Relaxed structures: SrLa2InN

In SrLa2InN, one In atom in 6 was replaced by Al, Fe or Pb. All runs used one cell of 30 atoms, in which the atoms and the lattice relaxed.

SrLa2InN (P2/m), relaxed in r2SCAN:
{"group": "P2/m", "cell": {"a": 5.136, "b": 5.136, "c": 5.252, "beta": 90.02}, "sites": [["In", "1e", 0.5, 0.5, 0], ["La", "1f", 0, 0.5, 0.5], ["La", "1g", 0.5, 0, 0.5], ["N", "1c", 0, 0, 0.5], ["Sr", "1a", 0, 0, 0]]}

SrLa2InN (started in P2/m), relaxed in PBEsol:
{"group": "P4/mmm", "cell": {"a": 5.062, "c": 5.19}, "sites": [["In", "1c", 0.5, 0.5, 0], ["La", "2e", 0, 0.5, 0.5], ["N", "1b", 0, 0, 0.5], ["Sr", "1a", 0, 0, 0]]}

SrLa2InN (P2/m), relaxed in HSE06:
{"group": "P2/m", "cell": {"a": 5.141, "b": 5.141, "c": 5.236, "beta": 90.03}, "sites": [["In", "1e", 0.5, 0.5, 0], ["La", "1f", 0, 0.5, 0.5], ["La", "1g", 0.5, 0, 0.5], ["N", "1c", 0, 0, 0.5], ["Sr", "1a", 0, 0, 0]]}

SrLa2InN (P2/m), relaxed in HSE03:
{"group": "P2/m", "cell": {"a": 5.139, "b": 5.139, "c": 5.244, "beta": 90.02}, "sites": [["In", "1e", 0.5, 0.5, 0], ["La", "1f", 0, 0.5, 0.5], ["La", "1g", 0.5, 0, 0.5], ["N", "1c", 0, 0, 0.5], ["Sr", "1a", 0, 0, 0]]}

Al substituting for In in SrLa2InN (P2/m), 1 in 6, relaxed in r2SCAN:
{"group": "C2/m", "cell": {"a": 14.672, "b": 10.261, "c": 11.678, "beta": 109.56}, "sites": [["Al", "2d", 0, 0.5, 0.5], ["In", "2c", 0, 0, 0.5], ["In", "4i", 0.1666, 0, 0.1669], ["In", "4i", 0.1666, 0.5, 0.1668], ["La", "4e", 0.25, 0.25, 0], ["La", "4i", 0.0822, 0, 0.8336], ["La", "4i", 0.0835, 0.5, 0.8306], ["La", "4i", 0.249, 0.5, 0.5018], ["La", "8j", 0.0828, 0.2515, 0.3348], ["N", "4f", 0.25, 0.25, 0.5], ["N", "8j", 0.0835, 0.25, 0.8333], ["Sr", "4g", 0, 0.2518, 0], ["Sr", "8j", 0.167, 0.2489, 0.6667]]}

Al substituting for In in SrLa2InN (P2/m), 1 in 6, relaxed in PBEsol:
{"group": "C2/m", "cell": {"a": 14.48, "b": 10.115, "c": 11.532, "beta": 109.69}, "sites": [["Al", "2d", 0, 0.5, 0.5], ["In", "2c", 0, 0, 0.5], ["In", "4i", 0.1665, 0, 0.1669], ["In", "4i", 0.1666, 0.5, 0.1668], ["La", "4e", 0.25, 0.25, 0], ["La", "4i", 0.0823, 0, 0.8335], ["La", "4i", 0.0832, 0.5, 0.8307], ["La", "4i", 0.2488, 0.5, 0.5013], ["La", "8j", 0.0828, 0.2513, 0.3348], ["N", "4f", 0.25, 0.25, 0.5], ["N", "8j", 0.0835, 0.2499, 0.8333], ["Sr", "4g", 0, 0.2515, 0], ["Sr", "8j", 0.1669, 0.2493, 0.6666]]}

Al substituting for In in SrLa2InN (P2/m), 1 in 6, relaxed in HSE06:
{"group": "C2/m", "cell": {"a": 14.654, "b": 10.271, "c": 11.65, "beta": 109.33}, "sites": [["Al", "2d", 0, 0.5, 0.5], ["In", "2c", 0, 0, 0.5], ["In", "4i", 0.1666, 0, 0.1668], ["In", "4i", 0.1667, 0.5, 0.1669], ["La", "4e", 0.25, 0.25, 0], ["La", "4i", 0.0825, 0, 0.8334], ["La", "4i", 0.0834, 0.5, 0.831], ["La", "4i", 0.2491, 0.5, 0.5013], ["La", "8j", 0.0829, 0.2513, 0.3345], ["N", "4f", 0.25, 0.25, 0.5], ["N", "8j", 0.0835, 0.25, 0.8332], ["Sr", "4g", 0, 0.2514, 0], ["Sr", "8j", 0.1668, 0.2494, 0.6665]]}

Al substituting for In in SrLa2InN (P2/m), 1 in 6, relaxed in HSE03:
{"group": "C2/m", "cell": {"a": 14.662, "b": 10.268, "c": 11.662, "beta": 109.42}, "sites": [["Al", "2d", 0, 0.5, 0.5], ["In", "2c", 0, 0, 0.5], ["In", "4i", 0.1666, 0, 0.1668], ["In", "4i", 0.1667, 0.5, 0.1669], ["La", "4e", 0.25, 0.25, 0], ["La", "4i", 0.0825, 0, 0.8335], ["La", "4i", 0.0834, 0.5, 0.8308], ["La", "4i", 0.2489, 0.5, 0.5013], ["La", "8j", 0.0828, 0.2512, 0.3346], ["N", "4f", 0.25, 0.25, 0.5], ["N", "8j", 0.0835, 0.2501, 0.8332], ["Sr", "4g", 0, 0.2516, 0], ["Sr", "8j", 0.1668, 0.2493, 0.6665]]}

Fe substituting for In in SrLa2InN (P2/m), 1 in 6, relaxed in r2SCAN:
30
Lattice="-5.1575 5.0372 5.3687 -5.1575 -5.0372 5.3687 5.1659 0 10.7452" pbc="T T T"
N 0.053 0.132 2.693
Sr -4.763 -4.631 5.391
Sr -4.763 -0.394 5.391
In -2.579 2.525 5.492
Sr -0.416 -0.364 5.56
La -5.246 2.525 7.816
N -5.104 -0.119 8.062
Fe -7.489 2.525 8.146
N -0.255 0.001 8.194
La 2.664 0.012 8.186
La 0.002 -2.512 8.517
La -5.22 -2.512 8.556
La -2.684 0.13 8.561
Sr -0.032 0.34 10.836
In -2.617 -2.512 10.917
Sr -5.574 0.377 10.929
In -2.773 2.525 11.048
La -5.138 -2.512 13.179
La 0.027 -2.512 13.154
La 2.724 -0.002 13.17
N -0.112 0.059 13.483
N -5.413 0.011 13.563
La -2.494 0.001 13.555
La 0.106 2.525 13.839
La -7.842 -0.117 13.93
In -2.448 -2.512 16.063
In -2.58 2.525 16.125
Sr -5.189 -0.327 16.205
La -2.433 0.015 18.539
N -5.27 -0.046 18.852

Fe substituting for In in SrLa2InN (P2/m), 1 in 6, relaxed in PBEsol:
30
Lattice="-5.0534 4.9936 5.2816 -5.0534 -4.9936 5.2816 5.0608 0 10.5702" pbc="T T T"
N 0.094 0.124 2.66
Sr -4.655 -4.585 5.297
Sr -4.655 -0.395 5.297
Sr -0.403 -0.368 5.446
In -2.537 2.503 5.392
La -5.119 2.503 7.686
N -4.96 -0.112 7.941
N -0.139 -0.001 8.043
La 2.537 0.011 8.052
Fe -7.366 2.503 8.099
La -5.152 -2.49 8.386
La 0.002 -2.49 8.387
La -2.619 0.128 8.432
In -2.572 -2.49 10.706
Sr -5.456 0.381 10.727
Sr -0.033 0.351 10.668
In -2.712 2.503 10.86
La -5.053 -2.49 12.926
La -0.04 -2.49 12.949
La 2.611 0.005 12.955
N -5.192 0.014 13.325
La -2.516 0.001 13.333
N -0.052 0.059 13.258
La 0.037 2.503 13.646
La -7.673 -0.115 13.714
In -2.392 -2.49 15.799
Sr -5.086 -0.338 15.949
In -2.549 2.503 15.912
La -2.443 0.007 18.236
N -5.105 -0.047 18.54

Fe substituting for In in SrLa2InN (P2/m), 1 in 6, relaxed in HSE06:
30
Lattice="-5.1777 5.0203 5.3723 -5.1777 -5.0203 5.3723 5.1881 0 10.7544" pbc="T T T"
N 0.039 0.138 2.683
Sr -4.774 -4.611 5.39
Sr -4.774 -0.397 5.39
In -2.585 2.516 5.491
Sr -0.434 -0.368 5.581
La -5.288 2.516 7.825
N -5.139 -0.126 8.056
Fe -7.474 2.516 8.129
N -0.3 0.006 8.212
La 2.698 0.008 8.186
La -0.019 -2.504 8.532
La -5.21 -2.504 8.579
La -2.699 0.13 8.572
Sr -0.023 0.344 10.843
In -2.626 -2.504 10.943
Sr -5.611 0.381 10.954
In -2.788 2.516 11.074
La -5.163 -2.504 13.192
La 0.039 -2.504 13.151
La 2.772 0.004 13.18
N -0.122 0.055 13.486
N -5.478 0.006 13.584
La -2.48 0.005 13.558
La 0.111 2.516 13.847
La -7.877 -0.117 13.944
In -2.453 -2.504 16.063
In -2.59 2.516 16.13
Sr -5.2 -0.332 16.215
La -2.406 0.009 18.553
N -5.3 -0.042 18.858

Fe substituting for In in SrLa2InN (P2/m), 1 in 6, relaxed in HSE03:
30
Lattice="-5.1809 5.0201 5.376 -5.1809 -5.0201 5.376 5.1905 0 10.761" pbc="T T T"
N 0.038 0.135 2.685
Sr -4.775 -4.609 5.392
Sr -4.775 -0.399 5.392
In -2.585 2.516 5.492
Sr -0.436 -0.371 5.586
La -5.288 2.516 7.827
N -5.143 -0.123 8.061
Fe -7.497 2.516 8.134
N -0.304 0.005 8.217
La 2.702 0.009 8.192
La -0.02 -2.504 8.538
La -5.209 -2.504 8.586
La -2.701 0.135 8.579
In -2.627 -2.504 10.95
Sr -0.023 0.345 10.85
Sr -5.617 0.384 10.962
In -2.79 2.516 11.08
La -5.166 -2.504 13.2
La 0.045 -2.504 13.16
La 2.775 0.01 13.187
N -0.125 0.056 13.496
N -5.485 0.007 13.593
La -2.479 0.004 13.568
La 0.11 2.516 13.858
La -7.882 -0.122 13.955
In -2.455 -2.504 16.072
In -2.588 2.516 16.142
Sr -5.204 -0.333 16.226
La -2.406 0.002 18.563
N -5.306 -0.043 18.872

Pb substituting for In in SrLa2InN (P2/m), 1 in 6, relaxed in r2SCAN:
{"group": "C2/m", "cell": {"a": 14.685, "b": 10.269, "c": 11.692, "beta": 109.57}, "sites": [["In", "2c", 0, 0, 0.5], ["In", "4i", 0.1669, 0.5, 0.1667], ["In", "4i", 0.167, 0, 0.167], ["La", "4e", 0.25, 0.25, 0], ["La", "4i", 0.0829, 0.5, 0.8359], ["La", "4i", 0.0842, 0, 0.8324], ["La", "4i", 0.2485, 0, 0.502], ["La", "8j", 0.0839, 0.2485, 0.3316], ["N", "4f", 0.25, 0.25, 0.5], ["N", "8j", 0.0827, 0.2508, 0.8324], ["Pb", "2d", 0, 0.5, 0.5], ["Sr", "4g", 0, 0.2481, 0], ["Sr", "8j", 0.1663, 0.2515, 0.6664]]}

Pb substituting for In in SrLa2InN (P2/m), 1 in 6, relaxed in PBEsol:
{"group": "C2/m", "cell": {"a": 14.495, "b": 10.125, "c": 11.548, "beta": 109.71}, "sites": [["In", "2c", 0, 0, 0.5], ["In", "4i", 0.1666, 0.5, 0.1669], ["In", "4i", 0.1669, 0, 0.1668], ["La", "4e", 0.25, 0.25, 0], ["La", "4i", 0.0831, 0.5, 0.8346], ["La", "4i", 0.0838, 0, 0.8334], ["La", "4i", 0.2494, 0, 0.5013], ["La", "8j", 0.0837, 0.2483, 0.3323], ["N", "4f", 0.25, 0.25, 0.5], ["N", "8j", 0.0831, 0.2506, 0.8327], ["Pb", "2d", 0, 0.5, 0.5], ["Sr", "4g", 0, 0.2493, 0], ["Sr", "8j", 0.1666, 0.2503, 0.6667]]}

Pb substituting for In in SrLa2InN (P2/m), 1 in 6, relaxed in HSE06:
{"group": "C2/m", "cell": {"a": 14.667, "b": 10.273, "c": 11.659, "beta": 109.38}, "sites": [["In", "2c", 0, 0, 0.5], ["In", "4i", 0.1669, 0.5, 0.1667], ["In", "4i", 0.167, 0, 0.1671], ["La", "4e", 0.25, 0.25, 0], ["La", "4i", 0.0828, 0.5, 0.8358], ["La", "4i", 0.0841, 0, 0.8324], ["La", "4i", 0.2486, 0, 0.502], ["La", "8j", 0.084, 0.2486, 0.3316], ["N", "4f", 0.25, 0.25, 0.5], ["N", "8j", 0.0827, 0.2508, 0.8324], ["Pb", "2d", 0, 0.5, 0.5], ["Sr", "4g", 0, 0.2482, 0], ["Sr", "8j", 0.1663, 0.2514, 0.6665]]}

Pb substituting for In in SrLa2InN (P2/m), 1 in 6, relaxed in HSE03:
{"group": "C2/m", "cell": {"a": 14.674, "b": 10.273, "c": 11.673, "beta": 109.45}, "sites": [["In", "2c", 0, 0, 0.5], ["In", "4i", 0.1669, 0.5, 0.1668], ["In", "4i", 0.167, 0, 0.1671], ["La", "4e", 0.25, 0.25, 0], ["La", "4i", 0.0828, 0.5, 0.8357], ["La", "4i", 0.0841, 0, 0.8325], ["La", "4i", 0.2487, 0, 0.502], ["La", "8j", 0.0839, 0.2486, 0.3317], ["N", "4f", 0.25, 0.25, 0.5], ["N", "8j", 0.0828, 0.2508, 0.8324], ["Pb", "2d", 0, 0.5, 0.5], ["Sr", "4g", 0, 0.2483, 0], ["Sr", "8j", 0.1663, 0.2514, 0.6665]]}
